Relaxed structures: Al2AsSb

The amount of Ge in Al2AsSb was varied, by putting it in place of one Al atom (site 5 of 6) in cells of 48, 24 and 12 atoms. In each cell the atoms and the lattice relaxed.

Al2AsSb (Cm), relaxed in PBE:
{"group": "Cm", "cell": {"a": 21.968, "b": 4.23, "c": 7.319, "beta": 109.42}, "sites": [["Al", "2a", 0.0079, 0.5, 0.5115], ["Al", "2a", 0.0087, 0, 0.9851], ["Al", "2a", 0.1639, 0, 0.4862], ["Al", "2a", 0.1658, 0.5, 0.9921], ["Al", "2a", 0.3379, 0, 0.9939], ["Al", "2a", 0.3462, 0.5, 0.5056], ["As", "2a", 0.1284, 0, 0.1164], ["As", "2a", 0.1285, 0.5, 0.6222], ["As", "2a", 0.4675, 0.5, 0.6237], ["Sb", "2a", 0.2944, 0, 0.6138], ["Sb", "2a", 0.2946, 0.5, 0.1237], ["Sb", "2a", 0.466, 0, 0.1238]]}

Ge substituting for Al (site 5 of 6) in Al2AsSb (Cm), 4.17% Ge, relaxed in PBE:
48
Lattice="-2.4522 8.4457 6.9042 2.4287 8.4461 -6.8953 -8.6045 -2.085 -6.9041" pbc="T T T"
As -6.47 6.386 -11.217
Ge -3.974 6.326 -10.4
Sb -7.559 0.031 -7.755
Sb -7.562 4.257 -7.756
Sb -7.568 8.478 -7.757
Sb -3.746 6.35 -7.728
As -0.133 8.453 -7.713
Sb -3.777 10.585 -7.746
Sb -7.573 12.71 -7.735
Al -5.056 4.226 -6.875
Al -5.062 8.471 -6.876
Al -5.064 12.699 -6.852
Al -1.224 6.34 -6.835
Al 2.169 8.459 -6.799
Al -1.255 10.563 -6.839
As -8.822 2.144 -4.304
As -1.349 6.328 -4.282
As -8.811 6.371 -4.3
As -8.816 10.601 -4.292
As -1.346 10.556 -4.292
Sb -4.976 0.032 -4.234
Sb -5.016 4.225 -4.246
Sb -5.012 8.462 -4.244
Sb -4.953 12.655 -4.217
Al -6.445 2.123 -3.487
Al -6.427 6.347 -3.5
Al 1.029 6.337 -3.528
Al -6.434 10.571 -3.478
Al 1.021 10.573 -3.534
Al -2.45 4.216 -3.356
Al -2.447 8.446 -3.351
Al -2.414 12.677 -3.334
Sb -6.202 6.349 -0.859
As -2.557 4.226 -0.802
As -2.56 8.452 -0.798
Sb -6.214 10.559 -0.839
As -2.558 12.676 -0.789
Al -7.509 8.442 0.036
Al -0.243 4.229 0.104
Al -3.685 6.338 0.059
Al -0.246 8.452 0.108
Al -3.69 10.562 0.064
Al -0.243 12.674 0.118
As -3.755 6.34 2.611
As -3.766 10.562 2.611
Al -1.372 6.346 3.379
Al -1.379 10.568 3.373
Al -4.865 8.443 3.547

Ge substituting for Al (site 5 of 6) in Al2AsSb (Cm), 8.33% Ge, relaxed in PBE:
24
Lattice="-2.4453 4.2262 6.9109 2.443 4.2322 -6.9065 -11.0658 2.1287 -0.0024" pbc="T T T"
Al 2.188 4.234 -6.809
As -1.337 6.343 -4.297
As -8.889 6.362 -4.322
Sb -4.976 4.199 -4.25
Ge -6.398 6.375 -3.494
Al -2.411 4.223 -3.352
Sb -6.201 2.122 -0.85
Sb -10.019 4.241 -0.855
Sb -10.024 8.477 -0.855
As -2.553 4.227 -0.803
Sb -6.202 6.355 -0.801
As -2.566 8.455 -0.81
Al -7.513 4.222 0.019
Al -7.517 8.484 0.028
Al -3.673 2.112 0.062
Al -0.237 4.228 0.105
Al -3.662 6.341 0.07
Sb -7.411 4.31 2.65
As -3.757 6.33 2.62
As -11.277 6.355 2.599
Al -1.398 2.117 3.369
Al -1.384 6.335 3.376
Al -8.908 6.363 3.43
Al -4.871 4.226 3.551

Ge substituting for Al (site 5 of 6) in Al2AsSb (Cm), 16.7% Ge, relaxed in PBE:
12
Lattice="0.0021 4.2204 0.003 -2.4489 -0.0036 6.8622 11.217 -2.1158 0.0475" pbc="T T T"
Al 7.504 -0.004 0.09
Al 10.947 2.105 0.173
As -0.305 -0.002 2.601
As 7.415 -0.006 2.632
Sb 3.788 2.106 2.648
Ge 2.25 -0.003 3.373
Al 9.784 -0.007 3.411
Al 6.332 2.105 3.562
Sb -1.398 2.107 6.049
Sb 2.501 -0.005 6.06
As 6.183 2.103 6.095
Al 1.144 2.105 6.873
